Relaxed structures: ScGa2AlN4

Biaxial strain was applied to ScGa2AlN4 in the (010) plane. Positive strain is tensile. Indices refer to the conventional cell of the ordered crystal (Cmmm). On the tetragonal axes of the simpler crystal in which Al and Sc aren't told apart, (010) is of the type {001}. The atoms and the rest of the lattice relaxed, so that the only stress is the imposed one.

ScGa2AlN4 (Cmmm), relaxed in TPSS (VASP):
{"group": "Cmmm", "cell": {"a": 6.059, "b": 8.511, "c": 3.039}, "sites": [["Al", "2c", 0, 0.5, 0.5], ["Ga", "4e", 0.25, 0.25, 0], ["N", "4g", 0.2357, 0.5, 0], ["N", "4j", 0, 0.2615, 0.5], ["Sc", "2d", 0, 0, 0.5]]}

ScGa2AlN4 (Cmmm), relaxed in mBEEF (VASP):
{"group": "Cmmm", "cell": {"a": 6.021, "b": 8.5, "c": 3.01}, "sites": [["Al", "2c", 0, 0.5, 0.5], ["Ga", "4e", 0.25, 0.25, 0], ["N", "4g", 0.2347, 0.5, 0], ["N", "4j", 0, 0.2613, 0.5], ["Sc", "2d", 0, 0, 0.5]]}

ScGa2AlN4 (Cmmm), relaxed in HSE06 (VASP):
{"group": "Cmmm", "cell": {"a": 6.015, "b": 8.454, "c": 3.016}, "sites": [["Al", "2c", 0, 0.5, 0.5], ["Ga", "4e", 0.25, 0.25, 0], ["N", "4g", 0.2362, 0.5, 0], ["N", "4j", 0, 0.2607, 0.5], ["Sc", "2d", 0, 0, 0.5]]}

ScGa2AlN4 (Cmmm), +1% biaxial strain in the (010) plane, relaxed in r2SCAN (VASP):
{"group": "Cmmm", "cell": {"a": 6.089, "b": 8.401, "c": 3.052}, "sites": [["Al", "2c", 0, 0.5, 0.5], ["Ga", "4e", 0.25, 0.25, 0], ["N", "4g", 0.2359, 0.5, 0], ["N", "4j", 0, 0.2616, 0.5], ["Sc", "2d", 0, 0, 0.5]]}

ScGa2AlN4 (Cmmm), +1% biaxial strain in the (010) plane, relaxed in PBEsol (Quantum ESPRESSO):
{"group": "Cmmm", "cell": {"a": 6.073, "b": 8.387, "c": 3.047}, "sites": [["Al", "2c", 0, 0.5, 0.5], ["Ga", "4e", 0.25, 0.25, 0], ["N", "4g", 0.2375, 0.5, 0], ["N", "4j", 0, 0.261, 0.5], ["Sc", "2d", 0, 0, 0.5]]}

ScGa2AlN4 (Cmmm), +1% biaxial strain in the (010) plane, relaxed in TPSS (VASP):
{"group": "Cmmm", "cell": {"a": 6.119, "b": 8.438, "c": 3.069}, "sites": [["Al", "2c", 0, 0.5, 0.5], ["Ga", "4e", 0.25, 0.25, 0], ["N", "4g", 0.2363, 0.5, 0], ["N", "4j", 0, 0.2619, 0.5], ["Sc", "2d", 0, 0, 0.5]]}

ScGa2AlN4 (Cmmm), +1% biaxial strain in the (010) plane, relaxed in mBEEF (VASP):
{"group": "Cmmm", "cell": {"a": 6.082, "b": 8.428, "c": 3.04}, "sites": [["Al", "2c", 0, 0.5, 0.5], ["Ga", "4e", 0.25, 0.25, 0], ["N", "4g", 0.2354, 0.5, 0], ["N", "4j", 0, 0.2619, 0.5], ["Sc", "2d", 0, 0, 0.5]]}

ScGa2AlN4 (Cmmm), +1% biaxial strain in the (010) plane, relaxed in HSE06 (VASP):
{"group": "Cmmm", "cell": {"a": 6.076, "b": 8.381, "c": 3.046}, "sites": [["Al", "2c", 0, 0.5, 0.5], ["Ga", "4e", 0.25, 0.25, 0], ["N", "4g", 0.2368, 0.5, 0], ["N", "4j", 0, 0.2612, 0.5], ["Sc", "2d", 0, 0, 0.5]]}

ScGa2AlN4 (Cmmm), +2% biaxial strain in the (010) plane, relaxed in r2SCAN (VASP):
{"group": "Cmmm", "cell": {"a": 6.149, "b": 8.334, "c": 3.082}, "sites": [["Al", "2c", 0, 0.5, 0.5], ["Ga", "4e", 0.25, 0.25, 0], ["N", "4g", 0.2365, 0.5, 0], ["N", "4j", 0, 0.2619, 0.5], ["Sc", "2d", 0, 0, 0.5]]}

ScGa2AlN4 (Cmmm), +2% biaxial strain in the (010) plane, relaxed in PBEsol (Quantum ESPRESSO):
{"group": "Cmmm", "cell": {"a": 6.133, "b": 8.32, "c": 3.077}, "sites": [["Al", "2c", 0, 0.5, 0.5], ["Ga", "4e", 0.25, 0.25, 0], ["N", "4g", 0.238, 0.5, 0], ["N", "4j", 0, 0.2613, 0.5], ["Sc", "2d", 0, 0, 0.5]]}

ScGa2AlN4 (Cmmm), +2% biaxial strain in the (010) plane, relaxed in TPSS (VASP):
{"group": "Cmmm", "cell": {"a": 6.18, "b": 8.37, "c": 3.099}, "sites": [["Al", "2c", 0, 0.5, 0.5], ["Ga", "4e", 0.25, 0.25, 0], ["N", "4g", 0.237, 0.5, 0], ["N", "4j", 0, 0.2623, 0.5], ["Sc", "2d", 0, 0, 0.5]]}

ScGa2AlN4 (Cmmm), +2% biaxial strain in the (010) plane, relaxed in mBEEF (VASP):
{"group": "Cmmm", "cell": {"a": 6.142, "b": 8.356, "c": 3.071}, "sites": [["Al", "2c", 0, 0.5, 0.5], ["Ga", "4e", 0.25, 0.25, 0], ["N", "4g", 0.2361, 0.5, 0], ["N", "4j", 0, 0.2624, 0.5], ["Sc", "2d", 0, 0, 0.5]]}

ScGa2AlN4 (Cmmm), +2% biaxial strain in the (010) plane, relaxed in HSE06 (VASP):
{"group": "Cmmm", "cell": {"a": 6.136, "b": 8.312, "c": 3.076}, "sites": [["Al", "2c", 0, 0.5, 0.5], ["Ga", "4e", 0.25, 0.25, 0], ["N", "4g", 0.2375, 0.5, 0], ["N", "4j", 0, 0.2616, 0.5], ["Sc", "2d", 0, 0, 0.5]]}

ScGa2AlN4 (Cmmm), +3% biaxial strain in the (010) plane, relaxed in r2SCAN (VASP):
{"group": "Cmmm", "cell": {"a": 6.21, "b": 8.271, "c": 3.112}, "sites": [["Al", "2c", 0, 0.5, 0.5], ["Ga", "4e", 0.25, 0.25, 0], ["N", "4g", 0.2371, 0.5, 0], ["N", "4j", 0, 0.2623, 0.5], ["Sc", "2d", 0, 0, 0.5]]}

ScGa2AlN4 (Cmmm), +3% biaxial strain in the (010) plane, relaxed in PBEsol (Quantum ESPRESSO):
{"group": "Cmmm", "cell": {"a": 6.193, "b": 8.259, "c": 3.107}, "sites": [["Al", "2c", 0, 0.5, 0.5], ["Ga", "4e", 0.25, 0.25, 0], ["N", "4g", 0.2386, 0.5, 0], ["N", "4j", 0, 0.2616, 0.5], ["Sc", "2d", 0, 0, 0.5]]}

ScGa2AlN4 (Cmmm), +3% biaxial strain in the (010) plane, relaxed in TPSS (VASP):
{"group": "Cmmm", "cell": {"a": 6.241, "b": 8.306, "c": 3.13}, "sites": [["Al", "2c", 0, 0.5, 0.5], ["Ga", "4e", 0.25, 0.25, 0], ["N", "4g", 0.2376, 0.5, 0], ["N", "4j", 0, 0.2626, 0.5], ["Sc", "2d", 0, 0, 0.5]]}

ScGa2AlN4 (Cmmm), +3% biaxial strain in the (010) plane, relaxed in mBEEF (VASP):
{"group": "Cmmm", "cell": {"a": 6.202, "b": 8.283, "c": 3.101}, "sites": [["Al", "2c", 0, 0.5, 0.5], ["Ga", "4e", 0.25, 0.25, 0], ["N", "4g", 0.2369, 0.5, 0], ["N", "4j", 0, 0.2628, 0.5], ["Sc", "2d", 0, 0, 0.5]]}

ScGa2AlN4 (Cmmm), +3% biaxial strain in the (010) plane, relaxed in HSE06 (VASP):
{"group": "Cmmm", "cell": {"a": 6.196, "b": 8.248, "c": 3.107}, "sites": [["Al", "2c", 0, 0.5, 0.5], ["Ga", "4e", 0.25, 0.25, 0], ["N", "4g", 0.2382, 0.5, 0], ["N", "4j", 0, 0.2619, 0.5], ["Sc", "2d", 0, 0, 0.5]]}

ScGa2AlN4 (Cmmm), +3% biaxial strain in the (010) plane, other dimensions held, relaxed in r2SCAN (VASP):
{"group": "Cmmm", "cell": {"a": 6.21, "b": 8.473, "c": 3.112}, "sites": [["Al", "2c", 0, 0.5, 0.5], ["Ga", "4e", 0.25, 0.25, 0], ["N", "4g", 0.2369, 0.5, 0], ["N", "4j", 0, 0.2621, 0.5], ["Sc", "2d", 0, 0, 0.5]]}

ScGa2AlN4 (Cmmm), +3% biaxial strain in the (010) plane, other dimensions held, relaxed in PBEsol (Quantum ESPRESSO):
{"group": "Cmmm", "cell": {"a": 6.193, "b": 8.457, "c": 3.107}, "sites": [["Al", "2c", 0, 0.5, 0.5], ["Ga", "4e", 0.25, 0.25, 0], ["N", "4g", 0.2386, 0.5, 0], ["N", "4j", 0, 0.2615, 0.5], ["Sc", "2d", 0, 0, 0.5]]}

ScGa2AlN4 (Cmmm), +3% biaxial strain in the (010) plane, other dimensions held, relaxed in TPSS (VASP):
{"group": "Cmmm", "cell": {"a": 6.241, "b": 8.511, "c": 3.13}, "sites": [["Al", "2c", 0, 0.5, 0.5], ["Ga", "4e", 0.25, 0.25, 0], ["N", "4g", 0.2375, 0.5, 0], ["N", "4j", 0, 0.2624, 0.5], ["Sc", "2d", 0, 0, 0.5]]}

ScGa2AlN4 (Cmmm), +3% biaxial strain in the (010) plane, other dimensions held, relaxed in mBEEF (VASP):
{"group": "Cmmm", "cell": {"a": 6.202, "b": 8.499, "c": 3.101}, "sites": [["Al", "2c", 0, 0.5, 0.5], ["Ga", "4e", 0.25, 0.25, 0], ["N", "4g", 0.2365, 0.5, 0], ["N", "4j", 0, 0.2625, 0.5], ["Sc", "2d", 0, 0, 0.5]]}

ScGa2AlN4 (Cmmm), +3% biaxial strain in the (010) plane, other dimensions held, relaxed in HSE06 (VASP):
{"group": "Cmmm", "cell": {"a": 6.196, "b": 8.454, "c": 3.107}, "sites": [["Al", "2c", 0, 0.5, 0.5], ["Ga", "4e", 0.25, 0.25, 0], ["N", "4g", 0.238, 0.5, 0], ["N", "4j", 0, 0.2617, 0.5], ["Sc", "2d", 0, 0, 0.5]]}
